Relaxed structures: Fe

The outermost plane of Fe on both faces of a (110) film of Fe was replaced by Ni, Cu or Ru. The film has 7 atoms in its cell. They relaxed, at the in-plane lattice that an earlier step gave it.

A (110) film of Fe, about 14 Å thick, spin-polarized, relaxed in PBEsol (GPAW):
7
Lattice="2.4245 0 0 -0.8082 2.2859 0 0 0 24.8139" pbc="T T F"
Fe 0.808 1.143 6.472
Fe 0 0 8.447
Fe 0.808 1.143 10.434
Fe 0 0 12.407
Fe 0.808 1.143 14.38
Fe 0 0 16.367
Fe 0.808 1.143 18.342

A (110) film of Fe, about 14 Å thick, with Ni for the outermost Fe, spin-polarized, relaxed in PBEsol (GPAW):
7
Lattice="2.4245 0 0 -0.8082 2.2859 0 0 0 24.8722" pbc="T T F"
Ni 0.808 1.143 6.536
Fe 0 0 8.449
Fe 0.808 1.143 10.456
Fe 0 0 12.436
Fe 0.808 1.143 14.416
Fe 0 0 16.423
Ni 0.808 1.143 18.336

A (110) film of Fe, about 14 Å thick, with Cu for the outermost Fe, spin-polarized, relaxed in PBEsol (GPAW):
7
Lattice="2.4245 0 0 -0.8082 2.2859 0 0 0 24.8722" pbc="T T F"
Cu 0.808 1.143 6.441
Fe 0 0 8.468
Fe 0.808 1.143 10.453
Fe 0 0 12.436
Fe 0.808 1.143 14.419
Fe 0 0 16.404
Cu 0.808 1.143 18.431

A (110) film of Fe, about 14 Å thick, with Ru for the outermost Fe, spin-polarized, relaxed in PBEsol (GPAW):
7
Lattice="2.4245 0 0 -0.8082 2.2859 0 0 0 24.8722" pbc="T T F"
Ru 0.808 1.143 6.343
Fe 0 0 8.449
Fe 0.808 1.143 10.442
Fe 0 0 12.436
Fe 0.808 1.143 14.43
Fe 0 0 16.423
Ru 0.808 1.143 18.529
